Relaxed structures: Hf2ZrSSe5

Biaxial strain was applied to Hf2ZrSSe5 in the (0001) plane. Positive strain is tensile. The atoms and the rest of the lattice relaxed, so that the only stress is the imposed one.

Hf2ZrSSe5 (P3m1), +0.5% biaxial strain in the (0001) plane, relaxed in PBE+D3(BJ) (VASP):
{"group": "P3m1", "cell": {"a": 3.725, "c": 17.995}, "sites": [["Hf", "1b", "1/3", "2/3", 0.3344], ["Hf", "1b", "1/3", "2/3", 0.997], ["S", "1a", 0, 0, 0.7502], ["Se", "1a", 0, 0, 0.0848], ["Se", "1a", 0, 0, 0.4222], ["Se", "1c", "2/3", "1/3", 0.2467], ["Se", "1c", "2/3", "1/3", 0.5824], ["Se", "1c", "2/3", "1/3", 0.9093], ["Zr", "1b", "1/3", "2/3", 0.6731]]}

Hf2ZrSSe5 (P3m1), +1% biaxial strain in the (0001) plane, relaxed in PBE+D3(BJ) (VASP):
{"group": "P3m1", "cell": {"a": 3.743, "c": 17.958}, "sites": [["Hf", "1b", "1/3", "2/3", 0.3345], ["Hf", "1b", "1/3", "2/3", 0.997], ["S", "1a", 0, 0, 0.7498], ["Se", "1a", 0, 0, 0.0845], ["Se", "1a", 0, 0, 0.422], ["Se", "1c", "2/3", "1/3", 0.2469], ["Se", "1c", "2/3", "1/3", 0.5826], ["Se", "1c", "2/3", "1/3", 0.9095], ["Zr", "1b", "1/3", "2/3", 0.6731]]}

Hf2ZrSSe5 (P3m1), +1.5% biaxial strain in the (0001) plane, relaxed in PBE+D3(BJ) (VASP):
{"group": "P3m1", "cell": {"a": 3.762, "c": 17.92}, "sites": [["Hf", "1b", "1/3", "2/3", 0.3345], ["Hf", "1b", "1/3", "2/3", 0.997], ["S", "1a", 0, 0, 0.7495], ["Se", "1a", 0, 0, 0.0842], ["Se", "1a", 0, 0, 0.4217], ["Se", "1c", "2/3", "1/3", 0.2472], ["Se", "1c", "2/3", "1/3", 0.5829], ["Se", "1c", "2/3", "1/3", 0.9098], ["Zr", "1b", "1/3", "2/3", 0.6731]]}

Hf2ZrSSe5 (P3m1), +1.5% biaxial strain in the (0001) plane, other dimensions held, relaxed in PBE+D3(BJ) (VASP) (doubtful):
{"group": "P3m1", "cell": {"a": 3.762, "c": 18.041}, "sites": [["Hf", "1b", "1/3", "2/3", 0.3345], ["Hf", "1b", "1/3", "2/3", 0.997], ["S", "1a", 0, 0, 0.749], ["Se", "1a", 0, 0, 0.0838], ["Se", "1a", 0, 0, 0.4212], ["Se", "1c", "2/3", "1/3", 0.2477], ["Se", "1c", "2/3", "1/3", 0.5834], ["Se", "1c", "2/3", "1/3", 0.9103], ["Zr", "1b", "1/3", "2/3", 0.6731]]}
